Relaxed structures: MgZnO2

Hydrostatic pressure was applied to MgZnO2. The atoms and the lattice relaxed at each pressure.

MgZnO2 (R3m), relaxed in r2SCAN (VASP):
{"group": "R3m", "cell": {"a": 3.229, "c": 15.721}, "sites": [["Mg", "3a", 0, 0, 0.0013], ["O", "3a", 0, 0, 0.3736], ["O", "3a", 0, 0, 0.876], ["Zn", "3a", 0, 0, 0.4991]]}

MgZnO2 (R3m), relaxed in LAK (VASP):
{"group": "R3m", "cell": {"a": 3.251, "c": 15.838}, "sites": [["Mg", "3a", 0, 0, 0.001], ["O", "3a", 0, 0, 0.3731], ["O", "3a", 0, 0, 0.8765], ["Zn", "3a", 0, 0, 0.4994]]}

MgZnO2 (R3m), relaxed in WC (SIESTA):
{"group": "R3m", "cell": {"a": 3.243, "c": 15.762}, "sites": [["Mg", "3a", 0, 0, 0.0014], ["O", "3a", 0, 0, 0.374], ["O", "3a", 0, 0, 0.8753], ["Zn", "3a", 0, 0, 0.4993]]}

MgZnO2 (R3m), at 2.5 GPa, relaxed in r2SCAN (VASP):
{"group": "R3m", "cell": {"a": 3.211, "c": 15.626}, "sites": [["Mg", "3a", 0, 0, 0.0013], ["O", "3a", 0, 0, 0.3735], ["O", "3a", 0, 0, 0.876], ["Zn", "3a", 0, 0, 0.4992]]}

MgZnO2 (R3m), at 2.5 GPa, relaxed in PBEsol (VASP):
{"group": "R3m", "cell": {"a": 3.215, "c": 15.608}, "sites": [["Mg", "3a", 0, 0, 0.9985], ["O", "3a", 0, 0, 0.1244], ["O", "3a", 0, 0, 0.6263], ["Zn", "3a", 0, 0, 0.5008]]}

MgZnO2 (R3m), at 2.5 GPa, relaxed in LAK (VASP):
{"group": "R3m", "cell": {"a": 3.231, "c": 15.75}, "sites": [["Mg", "3a", 0, 0, 0.999], ["O", "3a", 0, 0, 0.1234], ["O", "3a", 0, 0, 0.627], ["Zn", "3a", 0, 0, 0.5007]]}

MgZnO2 (R3m), at 2.5 GPa, relaxed in WC (SIESTA):
{"group": "R3m", "cell": {"a": 3.226, "c": 15.665}, "sites": [["Mg", "3a", 0, 0, 0.0014], ["O", "3a", 0, 0, 0.3739], ["O", "3a", 0, 0, 0.8754], ["Zn", "3a", 0, 0, 0.4993]]}

MgZnO2 (R3m), at 5 GPa, relaxed in r2SCAN (VASP):
{"group": "R3m", "cell": {"a": 3.194, "c": 15.535}, "sites": [["Mg", "3a", 0, 0, 0.0013], ["O", "3a", 0, 0, 0.3734], ["O", "3a", 0, 0, 0.8761], ["Zn", "3a", 0, 0, 0.4992]]}

MgZnO2 (R3m), at 5 GPa, relaxed in PBEsol (VASP):
{"group": "R3m", "cell": {"a": 3.198, "c": 15.515}, "sites": [["Mg", "3a", 0, 0, 0.0015], ["O", "3a", 0, 0, 0.3736], ["O", "3a", 0, 0, 0.8757], ["Zn", "3a", 0, 0, 0.4993]]}

MgZnO2 (R3m), at 5 GPa, relaxed in LAK (VASP):
{"group": "R3m", "cell": {"a": 3.214, "c": 15.667}, "sites": [["Mg", "3a", 0, 0, 0.9989], ["O", "3a", 0, 0, 0.1233], ["O", "3a", 0, 0, 0.627], ["Zn", "3a", 0, 0, 0.5007]]}

MgZnO2 (R3m), at 5 GPa, relaxed in WC (SIESTA):
{"group": "R3m", "cell": {"a": 3.208, "c": 15.575}, "sites": [["Mg", "3a", 0, 0, 0.9986], ["O", "3a", 0, 0, 0.1246], ["O", "3a", 0, 0, 0.6262], ["Zn", "3a", 0, 0, 0.5006]]}

MgZnO2 (R3m), at 10 GPa, relaxed in r2SCAN (VASP):
{"group": "R3m", "cell": {"a": 3.164, "c": 15.372}, "sites": [["Mg", "3a", 0, 0, 0.0013], ["O", "3a", 0, 0, 0.3732], ["O", "3a", 0, 0, 0.8761], ["Zn", "3a", 0, 0, 0.4993]]}

MgZnO2 (R3m), at 10 GPa, relaxed in PBEsol (VASP):
{"group": "R3m", "cell": {"a": 3.167, "c": 15.343}, "sites": [["Mg", "3a", 0, 0, 0.9984], ["O", "3a", 0, 0, 0.1243], ["O", "3a", 0, 0, 0.6267], ["Zn", "3a", 0, 0, 0.5006]]}

MgZnO2 (R3m), at 10 GPa, relaxed in LAK (VASP):
{"group": "R3m", "cell": {"a": 3.182, "c": 15.52}, "sites": [["Mg", "3a", 0, 0, 0.9989], ["O", "3a", 0, 0, 0.1231], ["O", "3a", 0, 0, 0.6271], ["Zn", "3a", 0, 0, 0.5009]]}

MgZnO2 (R3m), at 10 GPa, relaxed in WC (SIESTA):
{"group": "R3m", "cell": {"a": 3.176, "c": 15.393}, "sites": [["Mg", "3a", 0, 0, 0.9985], ["O", "3a", 0, 0, 0.1245], ["O", "3a", 0, 0, 0.6264], ["Zn", "3a", 0, 0, 0.5006]]}
